Mg2CdTeO6 (R3)

The starting structure is a calculated one from the Alexandria database (agm004948416).

Method
The geometry is from r2SCAN (our DFT code, 500 eV cutoff) under symmetry constraints. Single-point runs followed with the hybrid HSE06 (our DFT code). Values from PBEsol (our DFT code) follow a separate relaxation.

Computing times, on virtual CPUs of a shared AMD EPYC server
Method | k-points | One run
r2SCAN (our DFT code) | 6×6×6 | 50 s on 1 CPU
PBEsol (our DFT code) | 6×6×6 | 35 s on 1 CPU
r2SCAN-L (VASP) | 6×6×6 | not given
DD-PBE0 (our DFT code) | 3×3×3 | 39 s on 1 CPU
HSE06 (our DFT code) | 3×3×3 | 36 s on 1 CPU
RPA@r2SCAN (VASP) | n/a | not given
HSE06+BSE (VASP) | 6×6×6 | not given
One run is the wall time to compute the 10-atom cell from scratch, at fixed geometry with those k-points, plus any analysis of its bands, orbitals and charges, which differs between methods. One run of DD-PBE0 (our DFT code) leaves out the run for its permittivity. Semilocal runs correct the energies, forces and stresses of HSE06 (our DFT code) for a coarse k-mesh, and a single run's time leaves them out. The time of a method with +BSE in its name includes its semilocal bands and screening, but not the run whose gap it borrows. The RPA's time for a cell covers about twenty starts of its program, on the primitive cell and several k-meshes, which count as one run.

Spin-orbit coupling is left out of the properties listed below, though the crystal holds Te. The HSE06 k-mesh is coarse, which can put its gap about 0.05 eV off.

Properties
Property | r2SCAN | HSE06 | PBEsol
Band gap (eV) | 2.68 | 3.74 | 1.92
Formation energy (eV/atom) | −1.974 | n/a | −1.829
Volume per atom (Å³) | 11.46 | n/a | 11.50
Mean static permittivity | 10.3 | n/a | 11.2
Bulk modulus (GPa) | n/a | n/a | 135
Harmonic-mean electron mass (m_e) | 0.349 | 0.349 | 0.324

In r2SCAN the gap is indirect; the valence edge is mainly O p. The hybrid DD-PBE0 in our DFT code disagrees on the band gap, giving 4.72 eV. r2SCAN+D4 in our DFT code has no result, as its dispersion term jumps near this geometry. Excitons were added by the Bethe-Salpeter equation (HSE06+BSE, in VASP), on r2SCAN bands moved rigidly to the gap of HSE06. The equation's k-mesh and limited bands can put its refractive index 5% off, or 10% near the absorption edge. HSE06's gap is often 1 to 3 eV too narrow in a wide-gap crystal, and about 1 eV in a thin film, which puts the excitons too low by as much, and an index up to 15% too high. In HSE06+BSE, the mean refractive index at 589 nm is 1.99.

Stability
At 0 K, r2SCAN finds no imaginary vibration at the zone centre. The RPA's numerical error is about 5 meV per atom in a crystal with a clear gap and 15 in one without, or at times three times that, so it doesn't resolve smaller differences. In RPA@r2SCAN (VASP), at the r2SCAN geometry, this crystal's formation energy from the elements is −2.032 eV/atom.

Structure
The crystal is trigonal, R3 (No. 146, hexagonal axes), with a = 5.274 Å, c = 14.272 Å. Its sites are O 9b (0.3415, 0.0232, 0.0911), 9b (0.0370, 0.6346, 0.2692); Mg 3a (0, 0, 0.9996), 3a (0, 0, 0.4878); Cd 3a (0, 0, 0.2134); Te 3a (0, 0, 0.6911). Mg has 6 O at 2.02 to 2.21 Å; Cd has 6 O at 2.18 to 2.47 Å; Te has 6 O at 1.93 to 1.95 Å.